Relaxed structures: BaNi2P2

Films of BaNi2P2 with (100) faces were cut to different thicknesses. Each has the bulk's composition, and bare surfaces. Indices refer to the conventional cell of the ordered crystal (I4/mmm). The in-plane lattice was held at the bulk's, and all atoms relaxed.

The (100) surface of BaNi2P2 (I4/mmm), 4.0 Å film, relaxed in PBE (VASP):
10
Lattice="11.9741 0 0 0 3.9525 0 0 0 14.9762" pbc="T T F"
P 2.48 1.976 6.087
P 9.494 1.976 6.087
Ni 3.084 0 6.741
Ni 8.89 0 6.741
Ba 0 0 7.103
Ba 5.987 1.976 7.873
Ni 2.903 1.976 8.235
Ni 9.071 1.976 8.235
P 3.507 0 8.889
P 8.467 0 8.889

The (100) surface of BaNi2P2 (I4/mmm), 5.9 Å film, relaxed in PBE (VASP):
15
Lattice="11.9741 0 0 0 3.9525 0 0 0 16.9523" pbc="T T F"
Ba 5.987 1.976 6.117
P 2.361 1.976 6.576
P 9.613 1.976 6.576
Ni 3.238 0 6.876
Ni 8.736 0 6.876
Ba 0 0 8.476
P 4.765 0 8.476
P 7.209 0 8.476
Ni 3.556 1.976 8.476
Ni 8.418 1.976 8.476
Ni 3.238 0 10.076
Ni 8.736 0 10.076
P 2.361 1.976 10.376
P 9.613 1.976 10.376
Ba 5.987 1.976 10.835

The (100) surface of BaNi2P2 (I4/mmm), 7.9 Å film, relaxed in PBE (VASP):
20
Lattice="11.9741 0 0 0 3.9525 0 0 0 18.9285" pbc="T T F"
P 2.483 1.976 6.363
P 9.491 1.976 6.363
Ba 5.987 1.976 6.563
Ni 3.225 0 6.842
Ni 8.749 0 6.842
Ba 0 0 7.783
Ni 3.188 1.976 8.529
Ni 8.786 1.976 8.529
P 4.3 0 8.729
P 7.674 0 8.729
P 1.687 1.976 10.199
P 10.287 1.976 10.199
Ni 2.799 0 10.4
Ni 9.175 0 10.4
Ba 5.987 1.976 11.145
Ni 2.762 1.976 12.087
Ni 9.212 1.976 12.087
Ba 0 0 12.366
P 3.504 0 12.565
P 8.47 0 12.565
